Relaxed structures: Hf2TiSe3S3

Hydrostatic pressure was applied to Hf2TiSe3S3. The atoms and the lattice relaxed at each pressure.

Hf2TiSe3S3 (P1), relaxed in HSE06+D3(BJ) (our DFT code):
9
Lattice="-3.0989 -1.747 -5.7919 0.0086 3.6255 -5.8361 3.0967 -1.7358 -5.7941" pbc="T T T"
Hf -0.041 0.096 -11.65
S -2.109 0.16 -10.226
Se 1.125 1.876 -10.071
Se 0.999 -1.725 -10.04
Se -1.003 1.885 -7.411
S -1.103 -1.73 -7.215
S 2.112 -0.036 -7.229
Ti -3.076 -1.746 -5.812
Hf 0.022 0.045 -5.827

Hf2TiSe3S3 (P1), relaxed in LDA (SIESTA):
9
Lattice="-3.0706 -1.7327 -5.7717 0.0142 3.6002 -5.82 3.0791 -1.7212 -5.7796" pbc="T T T"
Hf -0.04 0.097 -11.611
S -2.08 0.154 -10.186
Se 1.014 -1.697 -9.994
Se 1.114 1.868 -10.026
Se -1.004 1.859 -7.404
S -1.076 -1.717 -7.2
S 2.095 -0.022 -7.218
Ti -3.04 -1.734 -5.807
Hf 0.036 0.046 -5.81

Hf2TiSe3S3 (P1), at 1.5 GPa, relaxed in r2SCAN+D3(BJ) (our DFT code):
9
Lattice="-3.115 -1.7599 -5.839 0.0091 3.642 -5.8806 3.1163 -1.7501 -5.8426" pbc="T T T"
Hf -0.043 0.089 -11.742
S -2.114 0.144 -10.321
Se 1.127 1.879 -10.167
Se 1.015 -1.737 -10.139
Se -1.014 1.886 -7.451
S -1.097 -1.743 -7.258
S 2.122 -0.032 -7.272
Ti -3.094 -1.759 -5.86
Hf 0.024 0.042 -5.876

Hf2TiSe3S3 (P1), at 1.5 GPa, relaxed in rVV10 (our DFT code):
9
Lattice="-3.148 -1.7744 -5.86 0.0114 3.6864 -5.9072 3.1507 -1.7628 -5.8648" pbc="T T T"
Hf -0.045 0.1 -11.79
S -2.135 0.157 -10.35
Se 1.028 -1.743 -10.153
Se 1.147 1.909 -10.186
Se -1.024 1.909 -7.507
S -1.107 -1.756 -7.299
S 2.146 -0.028 -7.316
Ti -3.127 -1.773 -5.89
Hf 0.026 0.047 -5.898

Hf2TiSe3S3 (P1), at 1.5 GPa, relaxed in HSE06+D3(BJ) (our DFT code):
9
Lattice="-3.0787 -1.7375 -5.682 0.0082 3.5988 -5.723 3.0757 -1.7263 -5.6837" pbc="T T T"
Hf -0.043 0.091 -11.429
S -2.095 0.153 -9.996
Se 0.99 -1.718 -9.819
Se 1.118 1.857 -9.847
Se -0.995 1.87 -7.297
S -1.097 -1.718 -7.111
S 2.097 -0.038 -7.123
Ti -3.056 -1.737 -5.702
Hf 0.022 0.042 -5.714

Hf2TiSe3S3 (P1), at 1.5 GPa, relaxed in LDA (SIESTA):
9
Lattice="-3.0491 -1.7235 -5.6684 0.0141 3.5714 -5.713 3.0555 -1.7109 -5.6755" pbc="T T T"
Hf -0.044 0.091 -11.403
S -2.065 0.144 -9.964
Se 1.003 -1.689 -9.783
Se 1.107 1.846 -9.812
Se -0.995 1.843 -7.298
S -1.07 -1.705 -7.107
S 2.08 -0.024 -7.123
Ti -3.019 -1.725 -5.701
Hf 0.035 0.042 -5.705

Hf2TiSe3S3 (P1), at 3 GPa, relaxed in r2SCAN+D3(BJ) (our DFT code):
9
Lattice="-3.0966 -1.752 -5.7343 0.0085 3.6166 -5.7721 3.0967 -1.7422 -5.7371" pbc="T T T"
Hf -0.044 0.083 -11.53
S -2.102 0.136 -10.102
Se 1.121 1.86 -9.953
Se 1.006 -1.732 -9.928
Se -1.007 1.872 -7.341
S -1.092 -1.734 -7.159
S 2.108 -0.034 -7.171
Ti -3.076 -1.751 -5.756
Hf 0.024 0.038 -5.768

Hf2TiSe3S3 (P1), at 3 GPa, relaxed in rVV10 (our DFT code):
9
Lattice="-3.1284 -1.7663 -5.7642 0.0107 3.6588 -5.8072 3.1293 -1.7545 -5.7682" pbc="T T T"
Hf -0.048 0.093 -11.596
S -2.123 0.148 -10.147
Se 1.018 -1.738 -9.96
Se 1.139 1.887 -9.989
Se -1.017 1.894 -7.406
S -1.102 -1.746 -7.209
S 2.132 -0.03 -7.224
Ti -3.107 -1.765 -5.793
Hf 0.026 0.043 -5.799

Hf2TiSe3S3 (P1), at 3 GPa, relaxed in HSE06+D3(BJ) (our DFT code):
9
Lattice="-3.0595 -1.729 -5.6001 0.0088 3.5748 -5.6389 3.0564 -1.717 -5.6019" pbc="T T T"
Hf -0.043 0.088 -11.265
S -2.08 0.148 -9.823
Se 0.982 -1.71 -9.654
Se 1.113 1.84 -9.68
Se -0.987 1.856 -7.212
S -1.091 -1.707 -7.035
S 2.085 -0.039 -7.047
Ti -3.037 -1.729 -5.619
Hf 0.023 0.04 -5.63

Hf2TiSe3S3 (P1), at 3 GPa, relaxed in LDA (SIESTA):
9
Lattice="-3.0317 -1.7158 -5.5984 0.0127 3.5451 -5.6386 3.0342 -1.7025 -5.6036" pbc="T T T"
Hf -0.049 0.085 -11.259
S -2.056 0.135 -9.811
Se 1.099 1.827 -9.664
Se 0.992 -1.685 -9.638
Se -0.989 1.828 -7.225
S 2.067 -0.026 -7.058
S -1.066 -1.695 -7.044
Ti -3.002 -1.717 -5.629
Hf 0.034 0.038 -5.633

Hf2TiSe3S3 (P1), at 4.5 GPa, relaxed in r2SCAN+D3(BJ) (our DFT code):
9
Lattice="-3.0792 -1.7441 -5.6558 0.0085 3.5939 -5.691 3.0789 -1.7341 -5.6584" pbc="T T T"
Hf -0.045 0.079 -11.372
S -2.09 0.131 -9.937
Se 0.998 -1.726 -9.77
Se 1.116 1.844 -9.793
Se -1 1.859 -7.26
S -1.087 -1.724 -7.085
S 2.097 -0.035 -7.096
Ti -3.059 -1.744 -5.677
Hf 0.024 0.036 -5.687

Hf2TiSe3S3 (P1), at 4.5 GPa, relaxed in rVV10 (our DFT code):
9
Lattice="-3.1093 -1.7582 -5.6876 0.0116 3.6346 -5.7283 3.1099 -1.7451 -5.6917" pbc="T T T"
Hf -0.048 0.089 -11.442
S -2.109 0.141 -9.985
Se 1.01 -1.731 -9.807
Se 1.134 1.871 -9.833
Se -1.009 1.881 -7.325
S 2.12 -0.031 -7.152
S -1.097 -1.735 -7.138
Ti -3.088 -1.758 -5.714
Hf 0.027 0.04 -5.721

Hf2TiSe3S3 (P1), at 4.5 GPa, relaxed in HSE06+D3(BJ) (our DFT code):
9
Lattice="-3.0416 -1.7209 -5.539 0.009 3.5521 -5.5756 3.0387 -1.7089 -5.5408" pbc="T T T"
Hf -0.043 0.084 -11.142
S -2.067 0.142 -9.693
Se 1.108 1.824 -9.554
Se 0.976 -1.704 -9.531
Se -0.98 1.843 -7.148
S -1.086 -1.697 -6.979
S 2.073 -0.04 -6.99
Ti -3.02 -1.721 -5.558
Hf 0.023 0.037 -5.566

Hf2TiSe3S3 (P1), at 4.5 GPa, relaxed in LDA (SIESTA):
9
Lattice="-3.0151 -1.7047 -5.5402 0.0106 3.5217 -5.5787 3.0158 -1.6928 -5.5439" pbc="T T T"
Hf -0.053 0.085 -11.141
S -2.046 0.133 -9.684
Se 0.984 -1.674 -9.519
Se 1.09 1.813 -9.543
Se -0.984 1.816 -7.165
S -1.063 -1.684 -6.993
S 2.054 -0.028 -7.005
Ti -2.985 -1.705 -5.567
Hf 0.032 0.037 -5.574

Hf2TiSe3S3 (P1), at 6 GPa, relaxed in r2SCAN+D3(BJ) (our DFT code):
9
Lattice="-3.0632 -1.7362 -5.593 0.0083 3.5731 -5.6263 3.0621 -1.726 -5.5953" pbc="T T T"
Hf -0.046 0.076 -11.245
S -2.079 0.126 -9.805
Se 1.11 1.83 -9.665
Se 0.991 -1.719 -9.643
Se -0.994 1.848 -7.194
S -1.083 -1.714 -7.026
S 2.086 -0.036 -7.037
Ti -3.042 -1.736 -5.614
Hf 0.024 0.034 -5.623

Hf2TiSe3S3 (P1), at 6 GPa, relaxed in rVV10 (our DFT code):
9
Lattice="-3.0917 -1.75 -5.6308 0.0113 3.6116 -5.6691 3.0914 -1.7367 -5.6345" pbc="T T T"
Hf -0.049 0.086 -11.327
S -2.097 0.136 -9.864
Se 1.002 -1.725 -9.692
Se 1.127 1.855 -9.716
Se -1.002 1.868 -7.266
S -1.093 -1.725 -7.086
S 2.108 -0.032 -7.099
Ti -3.07 -1.75 -5.656
Hf 0.026 0.037 -5.663

Hf2TiSe3S3 (P1), at 6 GPa, relaxed in HSE06+D3(BJ) (our DFT code):
9
Lattice="-3.021 -1.714 -5.5025 0.0097 3.5319 -5.5374 3.0233 -1.7042 -5.5065" pbc="T T T"
Hf -0.038 0.079 -11.07
S -2.051 0.137 -9.616
Se 0.971 -1.699 -9.458
Se 1.107 1.808 -9.479
Se -0.971 1.83 -7.111
S 2.063 -0.044 -6.957
S -1.077 -1.689 -6.947
Ti -3 -1.714 -5.525
Hf 0.024 0.034 -5.526

Hf2TiSe3S3 (P1), at 6 GPa, relaxed in LDA (SIESTA):
9
Lattice="-2.9993 -1.6958 -5.4961 0.0098 3.5018 -5.5334 2.9988 -1.6841 -5.4991" pbc="T T T"
Hf -0.055 0.084 -11.052
S -2.036 0.131 -9.588
Se 1.084 1.801 -9.452
Se 0.976 -1.665 -9.429
Se -0.979 1.805 -7.119
S -1.059 -1.674 -6.954
S 2.044 -0.029 -6.966
Ti -2.969 -1.696 -5.522
Hf 0.032 0.036 -5.529
